Relaxed structures: Nb3Mo2CN4

Biaxial strain was applied to Nb3Mo2CN4 in the (001) plane. Positive strain is tensile. Indices refer to the conventional cell of the ordered crystal (Amm2). The atoms and the rest of the lattice relaxed, so that the only stress is the imposed one.

Nb3Mo2CN4 (Amm2), relaxed in RPBE (VASP):
{"group": "Amm2", "cell": {"a": 2.868, "b": 2.953, "c": 25.542}, "sites": [["C", "2a", 0, 0, 0.6664], ["Mo", "2b", 0.5, 0, 0.1335], ["Mo", "2b", 0.5, 0, 0.3335], ["N", "2a", 0, 0, 0.0669], ["N", "2a", 0, 0, 0.2677], ["N", "2a", 0, 0, 0.4665], ["N", "2a", 0, 0, 0.8655], ["Nb", "2b", 0.5, 0, 0.5342], ["Nb", "2b", 0.5, 0, 0.7336], ["Nb", "2b", 0.5, 0, 0.9323]]}

Nb3Mo2CN4 (Amm2), relaxed in WC (SIESTA):
{"group": "Amm2", "cell": {"a": 2.843, "b": 2.925, "c": 25.295}, "sites": [["C", "2a", 0, 0, 0.6662], ["Mo", "2b", 0.5, 0, 0.1333], ["Mo", "2b", 0.5, 0, 0.3334], ["N", "2a", 0, 0, 0.067], ["N", "2a", 0, 0, 0.2679], ["N", "2a", 0, 0, 0.4665], ["N", "2a", 0, 0, 0.8654], ["Nb", "2b", 0.5, 0, 0.5342], ["Nb", "2b", 0.5, 0, 0.7337], ["Nb", "2b", 0.5, 0, 0.9323]]}

Nb3Mo2CN4 (Amm2), -1.5% biaxial strain in the (001) plane, relaxed in PBE (Quantum ESPRESSO):
{"group": "Amm2", "cell": {"a": 2.812, "b": 2.895, "c": 25.632}, "sites": [["C", "2a", 0, 0, 0.6664], ["Mo", "2b", 0.5, 0, 0.1334], ["Mo", "2b", 0.5, 0, 0.3332], ["N", "2a", 0, 0, 0.0673], ["N", "2a", 0, 0, 0.268], ["N", "2a", 0, 0, 0.4666], ["N", "2a", 0, 0, 0.8653], ["Nb", "2b", 0.5, 0, 0.5341], ["Nb", "2b", 0.5, 0, 0.7335], ["Nb", "2b", 0.5, 0, 0.9323]]}

Nb3Mo2CN4 (Amm2), -1.5% biaxial strain in the (001) plane, relaxed in WC (SIESTA):
{"group": "Amm2", "cell": {"a": 2.8, "b": 2.881, "c": 25.514}, "sites": [["C", "2a", 0, 0, 0.6664], ["Mo", "2b", 0.5, 0, 0.1332], ["Mo", "2b", 0.5, 0, 0.3332], ["N", "2a", 0, 0, 0.0673], ["N", "2a", 0, 0, 0.268], ["N", "2a", 0, 0, 0.4666], ["N", "2a", 0, 0, 0.8654], ["Nb", "2b", 0.5, 0, 0.534], ["Nb", "2b", 0.5, 0, 0.7336], ["Nb", "2b", 0.5, 0, 0.9323]]}

Nb3Mo2CN4 (Amm2), -0.75% biaxial strain in the (001) plane, relaxed in PBE (Quantum ESPRESSO):
{"group": "Amm2", "cell": {"a": 2.833, "b": 2.917, "c": 25.524}, "sites": [["C", "2a", 0, 0, 0.6663], ["Mo", "2b", 0.5, 0, 0.1334], ["Mo", "2b", 0.5, 0, 0.3333], ["N", "2a", 0, 0, 0.0671], ["N", "2a", 0, 0, 0.2679], ["N", "2a", 0, 0, 0.4665], ["N", "2a", 0, 0, 0.8653], ["Nb", "2b", 0.5, 0, 0.5342], ["Nb", "2b", 0.5, 0, 0.7336], ["Nb", "2b", 0.5, 0, 0.9323]]}

Nb3Mo2CN4 (Amm2), -0.75% biaxial strain in the (001) plane, relaxed in WC (SIESTA):
{"group": "Amm2", "cell": {"a": 2.821, "b": 2.903, "c": 25.403}, "sites": [["C", "2a", 0, 0, 0.6663], ["Mo", "2b", 0.5, 0, 0.1333], ["Mo", "2b", 0.5, 0, 0.3333], ["N", "2a", 0, 0, 0.0672], ["N", "2a", 0, 0, 0.2679], ["N", "2a", 0, 0, 0.4666], ["N", "2a", 0, 0, 0.8654], ["Nb", "2b", 0.5, 0, 0.5341], ["Nb", "2b", 0.5, 0, 0.7337], ["Nb", "2b", 0.5, 0, 0.9323]]}

Nb3Mo2CN4 (Amm2), +0.75% biaxial strain in the (001) plane, relaxed in PBE (Quantum ESPRESSO):
{"group": "Amm2", "cell": {"a": 2.876, "b": 2.961, "c": 25.317}, "sites": [["C", "2a", 0, 0, 0.6662], ["Mo", "2b", 0.5, 0, 0.1335], ["Mo", "2b", 0.5, 0, 0.3335], ["N", "2a", 0, 0, 0.0669], ["N", "2a", 0, 0, 0.2678], ["N", "2a", 0, 0, 0.4664], ["N", "2a", 0, 0, 0.8654], ["Nb", "2b", 0.5, 0, 0.5343], ["Nb", "2b", 0.5, 0, 0.7337], ["Nb", "2b", 0.5, 0, 0.9323]]}

Nb3Mo2CN4 (Amm2), +0.75% biaxial strain in the (001) plane, relaxed in WC (SIESTA):
{"group": "Amm2", "cell": {"a": 2.864, "b": 2.947, "c": 25.189}, "sites": [["C", "2a", 0, 0, 0.6662], ["Mo", "2b", 0.5, 0, 0.1334], ["Mo", "2b", 0.5, 0, 0.3335], ["N", "2a", 0, 0, 0.0669], ["N", "2a", 0, 0, 0.2678], ["N", "2a", 0, 0, 0.4664], ["N", "2a", 0, 0, 0.8654], ["Nb", "2b", 0.5, 0, 0.5343], ["Nb", "2b", 0.5, 0, 0.7338], ["Nb", "2b", 0.5, 0, 0.9323]]}

Nb3Mo2CN4 (Amm2), +1.5% biaxial strain in the (001) plane, relaxed in PBE (Quantum ESPRESSO):
{"group": "Amm2", "cell": {"a": 2.897, "b": 2.983, "c": 25.216}, "sites": [["C", "2a", 0, 0, 0.6662], ["Mo", "2b", 0.5, 0, 0.1335], ["Mo", "2b", 0.5, 0, 0.3336], ["N", "2a", 0, 0, 0.0668], ["N", "2a", 0, 0, 0.2678], ["N", "2a", 0, 0, 0.4664], ["N", "2a", 0, 0, 0.8655], ["Nb", "2b", 0.5, 0, 0.5343], ["Nb", "2b", 0.5, 0, 0.7337], ["Nb", "2b", 0.5, 0, 0.9322]]}

Nb3Mo2CN4 (Amm2), +1.5% biaxial strain in the (001) plane, relaxed in RPBE (VASP):
{"group": "Amm2", "cell": {"a": 2.911, "b": 2.998, "c": 25.342}, "sites": [["C", "2a", 0, 0, 0.6663], ["Mo", "2b", 0.5, 0, 0.1335], ["Mo", "2b", 0.5, 0, 0.3336], ["N", "2a", 0, 0, 0.0667], ["N", "2a", 0, 0, 0.2677], ["N", "2a", 0, 0, 0.4664], ["N", "2a", 0, 0, 0.8656], ["Nb", "2b", 0.5, 0, 0.5343], ["Nb", "2b", 0.5, 0, 0.7337], ["Nb", "2b", 0.5, 0, 0.9323]]}

Nb3Mo2CN4 (Amm2), +1.5% biaxial strain in the (001) plane, relaxed in WC (SIESTA):
{"group": "Amm2", "cell": {"a": 2.885, "b": 2.969, "c": 25.085}, "sites": [["C", "2a", 0, 0, 0.6661], ["Mo", "2b", 0.5, 0, 0.1334], ["Mo", "2b", 0.5, 0, 0.3336], ["N", "2a", 0, 0, 0.0668], ["N", "2a", 0, 0, 0.2678], ["N", "2a", 0, 0, 0.4664], ["N", "2a", 0, 0, 0.8654], ["Nb", "2b", 0.5, 0, 0.5343], ["Nb", "2b", 0.5, 0, 0.7339], ["Nb", "2b", 0.5, 0, 0.9323]]}

Nb3Mo2CN4 (Amm2), +1.5% biaxial strain in the (001) plane, other dimensions held, relaxed in PBE (Quantum ESPRESSO):
{"group": "Amm2", "cell": {"a": 2.897, "b": 2.983, "c": 25.419}, "sites": [["C", "2a", 0, 0, 0.6662], ["Mo", "2b", 0.5, 0, 0.1335], ["Mo", "2b", 0.5, 0, 0.3335], ["N", "2a", 0, 0, 0.0669], ["N", "2a", 0, 0, 0.2678], ["N", "2a", 0, 0, 0.4664], ["N", "2a", 0, 0, 0.8655], ["Nb", "2b", 0.5, 0, 0.5343], ["Nb", "2b", 0.5, 0, 0.7337], ["Nb", "2b", 0.5, 0, 0.9323]]}

Nb3Mo2CN4 (Amm2), +1.5% biaxial strain in the (001) plane, other dimensions held, relaxed in WC (SIESTA):
{"group": "Amm2", "cell": {"a": 2.885, "b": 2.969, "c": 25.295}, "sites": [["C", "2a", 0, 0, 0.6662], ["Mo", "2b", 0.5, 0, 0.1334], ["Mo", "2b", 0.5, 0, 0.3336], ["N", "2a", 0, 0, 0.0669], ["N", "2a", 0, 0, 0.2678], ["N", "2a", 0, 0, 0.4664], ["N", "2a", 0, 0, 0.8655], ["Nb", "2b", 0.5, 0, 0.5342], ["Nb", "2b", 0.5, 0, 0.7338], ["Nb", "2b", 0.5, 0, 0.9323]]}
